Relaxed structures: InGaN2

Biaxial strain was applied to InGaN2 in the (0001) plane. Positive strain is tensile. Indices refer to the conventional cell of the ordered crystal (P3m1). The atoms and the rest of the lattice relaxed, so that the only stress is the imposed one.

InGaN2 (P3m1), relaxed in PBE (GPAW):
{"group": "P3m1", "cell": {"a": 3.408, "c": 5.571}, "sites": [["Ga", "1a", 0, 0, 0.0015], ["In", "1b", "1/3", "2/3", 0.4994], ["N", "1a", 0, 0, 0.3562], ["N", "1b", "1/3", "2/3", 0.8929]]}

InGaN2 (P3m1), -1.2% biaxial strain in the (0001) plane, relaxed in PBEsol (Quantum ESPRESSO):
{"group": "P3m1", "cell": {"a": 3.311, "c": 5.533}, "sites": [["Ga", "1a", 0, 0, 0.0031], ["In", "1b", "1/3", "2/3", 0.5031], ["N", "1a", 0, 0, 0.3503], ["N", "1b", "1/3", "2/3", 0.8936]]}

InGaN2 (P3m1), +1.2% biaxial strain in the (0001) plane, relaxed in PBEsol (Quantum ESPRESSO):
{"group": "P3m1", "cell": {"a": 3.391, "c": 5.453}, "sites": [["Ga", "1a", 0, 0, 0.001], ["In", "1b", "1/3", "2/3", 0.4981], ["N", "1a", 0, 0, 0.3548], ["N", "1b", "1/3", "2/3", 0.8961]]}

InGaN2 (P3m1), +2.4% biaxial strain in the (0001) plane, relaxed in PBEsol (Quantum ESPRESSO):
{"group": "P3m1", "cell": {"a": 3.431, "c": 5.412}, "sites": [["Ga", "1a", 0, 0, 0.0001], ["In", "1b", "1/3", "2/3", 0.4955], ["N", "1a", 0, 0, 0.3571], ["N", "1b", "1/3", "2/3", 0.8973]]}

InGaN2 (P3m1), +2.4% biaxial strain in the (0001) plane, relaxed in PBE (GPAW):
{"group": "P3m1", "cell": {"a": 3.49, "c": 5.489}, "sites": [["Ga", "1a", 0, 0, 0.9995], ["In", "1b", "1/3", "2/3", 0.4945], ["N", "1a", 0, 0, 0.3605], ["N", "1b", "1/3", "2/3", 0.8955]]}

InGaN2 (P3m1), +2.4% biaxial strain in the (0001) plane, other dimensions held, relaxed in PBEsol (Quantum ESPRESSO):
{"group": "P3m1", "cell": {"a": 3.431, "c": 5.493}, "sites": [["Ga", "1a", 0, 0, 0.0015], ["In", "1b", "1/3", "2/3", 0.497], ["N", "1a", 0, 0, 0.3556], ["N", "1b", "1/3", "2/3", 0.8959]]}
